Relaxed structures: Li2HfMoO6

Biaxial strain was applied to Li2HfMoO6 in the (010) plane. Positive strain is tensile. Indices refer to the conventional cell of the ordered crystal (C2). The atoms and the rest of the lattice relaxed, so that the only stress is the imposed one.

Li2HfMoO6 (C2), -0.8% biaxial strain in the (010) plane, relaxed in PBE (VASP):
{"group": "C2", "cell": {"a": 5.057, "b": 9.836, "c": 5.086, "beta": 100.84}, "sites": [["Hf", "2a", 0, 0.1518, 0], ["Li", "2b", 0, 0.3437, 0.5], ["Li", "2b", 0, 0.6829, 0.5], ["Mo", "2a", 0, 0.8406, 0], ["O", "4c", 0.1924, 0.9846, 0.2019], ["O", "4c", 0.2389, 0.7098, 0.2376], ["O", "4c", 0.2429, 0.7961, 0.7698]]}

Li2HfMoO6 (C2), -1.6% biaxial strain in the (010) plane, relaxed in PBE (VASP):
{"group": "C2", "cell": {"a": 5.016, "b": 9.866, "c": 5.045, "beta": 100.84}, "sites": [["Hf", "2a", 0, 0.1509, 0], ["Li", "2b", 0, 0.346, 0.5], ["Li", "2b", 0, 0.6808, 0.5], ["Mo", "2a", 0, 0.8412, 0], ["O", "4c", 0.1952, 0.9846, 0.2036], ["O", "4c", 0.2377, 0.7093, 0.2384], ["O", "4c", 0.2446, 0.7968, 0.769]]}

Li2HfMoO6 (C2), -2.4% biaxial strain in the (010) plane, relaxed in PBE (VASP):
{"group": "C2", "cell": {"a": 4.976, "b": 9.898, "c": 5.004, "beta": 100.84}, "sites": [["Hf", "2a", 0, 0.1499, 0], ["Li", "2b", 0, 0.3485, 0.5], ["Li", "2b", 0, 0.6787, 0.5], ["Mo", "2a", 0, 0.8416, 0], ["O", "4c", 0.1978, 0.9845, 0.2054], ["O", "4c", 0.2366, 0.7088, 0.2393], ["O", "4c", 0.2463, 0.7973, 0.7682]]}

Li2HfMoO6 (C2), -2.4% biaxial strain in the (010) plane, other dimensions held, relaxed in PBE (VASP):
{"group": "C2", "cell": {"a": 4.976, "b": 9.806, "c": 5.004, "beta": 100.84}, "sites": [["Hf", "2a", 0, 0.1505, 0], ["Li", "2b", 0, 0.3499, 0.5], ["Li", "2b", 0, 0.6773, 0.5], ["Mo", "2a", 0, 0.8411, 0], ["O", "4c", 0.1986, 0.9847, 0.2064], ["O", "4c", 0.2349, 0.7076, 0.2391], ["O", "4c", 0.2473, 0.7983, 0.7676]]}
